Relaxed structures: Fe7Co4Ni3

Shear strain was applied to Fe7Co4Ni3 between [110] and [001]. The strain is the decrease of the right angle between them, in hundredths of a radian. Only the atoms relaxed in the strained cells.

Fe7Co4Ni3 (P4mm), +0.75% shear strain between [110] and [001], spin-polarized, relaxed in PBEsol (VASP):
{"group": "Cm", "cell": {"a": 4.048, "b": 4.048, "c": 18.744, "beta": 90.43}, "sites": [["Co", "2a", 0.0001, 0.5, 0.7869], ["Co", "2a", 0.0001, 0.5, 0.5022], ["Co", "2a", 0.4998, 0, 0.2113], ["Co", "2a", 0.5, 0, 0.3567], ["Fe", "2a", 0, 0, 0.4292], ["Fe", "2a", 0.0001, 0, 0.858], ["Fe", "2a", 0.0001, 0, 0.7159], ["Fe", "2a", 0.0001, 0, 0.5727], ["Fe", "2a", 0.4999, 0.5, 0.1405], ["Fe", "2a", 0.4999, 0.5, 0.2841], ["Fe", "2a", 0.5, 0.5, 0.9995], ["Ni", "2a", 0.0001, 0.5, 0.6443], ["Ni", "2a", 0.0002, 0.5, 0.9296], ["Ni", "2a", 0.4997, 0, 0.0691]]}

Fe7Co4Ni3 (P4mm), +1.5% shear strain between [110] and [001], spin-polarized, relaxed in PBEsol (VASP):
{"group": "Cm", "cell": {"a": 4.048, "b": 4.048, "c": 18.744, "beta": 90.86}, "sites": [["Co", "2a", 0.0002, 0.5, 0.7869], ["Co", "2a", 0.0003, 0.5, 0.5022], ["Co", "2a", 0.4996, 0, 0.2113], ["Co", "2a", 0.5, 0, 0.3567], ["Fe", "2a", 0.0001, 0, 0.4292], ["Fe", "2a", 0.0001, 0, 0.858], ["Fe", "2a", 0.0001, 0, 0.7159], ["Fe", "2a", 0.0002, 0, 0.5727], ["Fe", "2a", 0.4997, 0.5, 0.1405], ["Fe", "2a", 0.4998, 0.5, 0.2841], ["Fe", "2a", 0.4999, 0.5, 0.9995], ["Ni", "2a", 0.0002, 0.5, 0.6443], ["Ni", "2a", 0.0003, 0.5, 0.9296], ["Ni", "2a", 0.4995, 0, 0.0691]]}

Fe7Co4Ni3 (P4mm), +2.25% shear strain between [110] and [001], spin-polarized, relaxed in PBEsol (VASP):
{"group": "Cm", "cell": {"a": 4.048, "b": 4.048, "c": 18.745, "beta": 91.29}, "sites": [["Co", "2a", 0.0003, 0.5, 0.787], ["Co", "2a", 0.0006, 0.5, 0.5021], ["Co", "2a", 0.4992, 0, 0.2113], ["Co", "2a", 0.5, 0, 0.3566], ["Fe", "2a", 0.0002, 0, 0.716], ["Fe", "2a", 0.0002, 0, 0.4292], ["Fe", "2a", 0.0002, 0, 0.8581], ["Fe", "2a", 0.0003, 0, 0.5727], ["Fe", "2a", 0.4995, 0.5, 0.1404], ["Fe", "2a", 0.4997, 0.5, 0.2841], ["Fe", "2a", 0.4999, 0.5, 0.9995], ["Ni", "2a", 0.0003, 0.5, 0.6444], ["Ni", "2a", 0.0008, 0.5, 0.9296], ["Ni", "2a", 0.4989, 0, 0.0691]]}
